Crystal record: Rh3Ru4Ti (Pmm2)

Rh3Ru4Ti was built from Rh3Co4Ni (Pmm2; itself made from Co by substitution) by replacing Ni by Ti, then replacing Co by Ru.

Method
PBEsol: plane-wave DFT (GPAW), gave the structure
PET-OMat-S: machine-learned potential, relaxed for itself
MS0: meta-GGA DFT (VASP), at the PBEsol geometry

Computing times, on virtual CPUs of a shared Intel Xeon server
Method | k-points | One run
PBEsol (GPAW) | 14×9×4 | 2.8 min on 8 CPUs
r2SCAN (VASP) | 14×9×4 | not given
MS0 (VASP) | 14×9×4 | not given
PET-OMat-S | n/a | under 1 s on 1 CPU
PBEsol+DMFT (w2dynamics) | 12×8×4 | not given
One run is the wall time to compute the 8-atom cell from scratch, at fixed geometry with those k-points, plus any analysis of its bands, orbitals and charges, which differs between methods. DMFT's k-points and times are for primitive cells, which can have fewer atoms, and one run covers its bands and all the iterations of its loop.

MS0 is the first meta-GGA “made simple”. The density of states is a broadened average over interpolated bands, and can be 20% or more from the value at the Fermi level itself.

Structure
The crystal is orthorhombic, Pmm2 (No. 25), with a = 2.725 Å, b = 4.277 Å, c = 9.350 Å. Its sites are Ru 1b (0, 1/2, 0.837), 1a (0, 0, 0.669), 1d (1/2, 1/2, 0.081), 1a (0, 0, 0.166); Ti 1d (1/2, 1/2, 0.582); Rh 1c (1/2, 0, 0.915), 1b (0, 1/2, 0.334), 1c (1/2, 0, 0.416).

Stability
At 0 K, PET-OMat-S finds no imaginary vibration in a supercell of 64 atoms.

Properties
Property | Method and value
Formation energy (eV/atom) | PBEsol gives −0.155, PET-OMat-S gives −0.149
Volume per atom (Å³) | PBEsol gives 13.63, PET-OMat-S gives 14.06
Bulk modulus (GPa) | PET-OMat-S gives 248
Density of states within 0.4 eV of E_F (states/eV per atom) | PBEsol gives 0.93, MS0 gives 0.83

It has no band gap in PBEsol, and the states at the Fermi level are mainly Ru d and Rh d. Dynamical mean-field theory (PBEsol+DMFT in w2dynamics; U = 4.5 eV and J = 0.67 eV on Rh d; U = 4.7 eV and J = 0.62 eV on Ru d; U = 3.7 eV and J = 0.57 eV on Ti d) describes the paramagnet at 600 K. Such results depend on U and J. The paramagnet is a Fermi liquid. It has a mass enhancement of 1.2 and no large unscreened d moment.